Crystal record: NiInSi (I4mm)

This crystal was derived from CuInSn (I4mm; itself made from In by substitution) by replacing Sn by Si, then replacing Cu by Ni.

rev-vdW-DF2: plane-wave DFT (VASP), gave the structure

Computing times, on virtual CPUs of a shared server
Method | k-points | One run
rev-vdW-DF2 (VASP) | 12×12×12 | 68 s on 1 CPU
r2SCAN+rVV10 (VASP) | 12×12×12 | 8.6 min on 1 CPU
One run is the wall time to compute the 3-atom cell from scratch, at fixed geometry with those k-points, plus any analysis of its bands, orbitals and charges, which differs between methods.

A machine-learned potential finds that this structure, once disturbed, distorts and gains at least 180 meV per atom. The density of states is a broadened average over interpolated bands, and can be 20% or more from the value at the Fermi level itself. The properties listed below are for a state with no moment on Ni. The Fermi velocity is from interpolated bands, which at times puts it 10 to 20% too low.

Method | Formation energy (eV/atom) | Volume per atom (Å³) | Density of states at E_F (states/eV per atom) | Mean Fermi velocity (10⁵ m/s)
rev-vdW-DF2 | 0.034 | 16.25 | 0.53 | 7.8

It has no band gap in rev-vdW-DF2.

In rev-vdW-DF2 it is unstable against its elements.

data_NiInSi
_symmetry_space_group_name_H-M 'I4mm'
_symmetry_Int_Tables_number 107
_cell_length_a 2.948
_cell_length_b 2.948
_cell_length_c 11.223
_cell_angle_alpha 90
_cell_angle_beta 90
_cell_angle_gamma 90
loop_
_atom_site_label
_atom_site_fract_x
_atom_site_fract_y
_atom_site_fract_z
Ni1 0 0 0.975
In1 0 0 0.6531
Si1 0 0 0.3719